Relaxed structures: LiMn2Te4

In LiMn2Te4, the spins of the Mn atoms were started parallel, alternating in sign from one plane of Mn to the next, or absent. Indices refer to the conventional cell of the ordered crystal (Fd-3m). The atoms, the lattice and the sizes of the moments relaxed in each state.

LiMn2Te4 (Fd-3m), spins ferromagnetic, relaxed in PBE (Quantum ESPRESSO):
{"group": "Fd-3m", "origin": 2, "cell": {"a": 11.476}, "sites": [["Li", "8b", 0.125, 0.125, 0.625], ["Mn", "16c", 0, 0, 0], ["Te", "32e", 0.0103, 0.0103, 0.2397]]}

LiMn2Te4 (started in Fd-3m), spins alternating (001) planes, relaxed in PBE (Quantum ESPRESSO):
{"group": "Imma", "cell": {"a": 8.128, "b": 8.135, "c": 11.317}, "sites": [["Li", "4e", 0, 0.25, 0.8748], ["Mn", "4b", 0, 0, 0.5], ["Mn", "4c", 0.25, 0.25, 0.25], ["Te", "8h", 0, 0.0221, 0.2607], ["Te", "8i", 0.228, 0.25, 0.4893]]}

LiMn2Te4 (Fd-3m), no spin, relaxed in PBE (Quantum ESPRESSO):
{"group": "Fd-3m", "origin": 2, "cell": {"a": 11.04}, "sites": [["Li", "8b", 0.125, 0.125, 0.625], ["Mn", "16c", 0, 0, 0], ["Te", "32e", 0.012, 0.012, 0.238]]}
